Computed properties of CsSnClBr2 (Pmmm)

CsSnClBr2 was built from CsPbClI2 (P21/m; itself made from CsPbI2Br by substitution) by replacing Pb by Sn, then replacing I by Br.

We optimised the atoms and lattice with plane-wave PBEsol in VASP, keeping the symmetry. We then ran the hybrid HSE06@PBE (GPAW) on the result. For comparison we relaxed it with the machine-learned potential SevenNet-l3i5.

Computing times, on virtual CPUs of a shared server
Method | k-points | One run
PBEsol (VASP) | 6×5×3 | not given
r2SCAN (VASP) | 6×5×3 | not given
HSE06@PBE (GPAW) | 3×3×2 | 38 s on 2 CPUs
SevenNet-l3i5 | n/a | under 1 s on 1 CPU
One run is the wall time to compute the 5-atom cell from scratch, at fixed geometry with those k-points, plus any analysis of its bands, orbitals and charges, which differs between methods.

A machine-learned potential finds that this structure, once disturbed, distorts and gains at least 19 meV per atom. The formation energy's elemental references include the Br2 molecule. In PBEsol, the valence edge lies off the points of symmetry and was only roughly located, which at times puts the hole mass 10% or more off.

data_CsSnClBr2
_symmetry_space_group_name_H-M 'Pmmm'
_symmetry_Int_Tables_number 47
_cell_length_a 4.258
_cell_length_b 5.438
_cell_length_c 7.664
_cell_angle_alpha 90
_cell_angle_beta 90
_cell_angle_gamma 90
loop_
_atom_site_label
_atom_site_fract_x
_atom_site_fract_y
_atom_site_fract_z
Cl1 0.5 0.5 0
Br1 0 0 0.273
Cs1 0.5 0.5 0.5
Sn1 0.5 0 0

Sn has 4 Br at 2.98 and 2 Cl at 2.72 Å.

Property | PBEsol | HSE06@PBE | SevenNet-l3i5
Band gap (eV) | 1.66 | 2.37 | n/a
Formation energy (eV/atom) | −1.354 | n/a | −1.346
Volume per atom (Å³) | 35.49 | n/a | 38.48
Harmonic-mean hole mass (m_e) | 0.35 | n/a | n/a

In PBEsol the gap is indirect; the valence edge is mainly Br p, Sn s and Cl p; the conduction edge is mainly Sn p.

A sample of this composition has been made, with a cell that fits Pm-3m (Karmakar et al., 2020).

At 0 K, PBEsol finds no imaginary vibration at the zone centre, though SevenNet-l3i5 finds it unstable, with imaginary vibration at the zone centre (down to 37i cm⁻¹).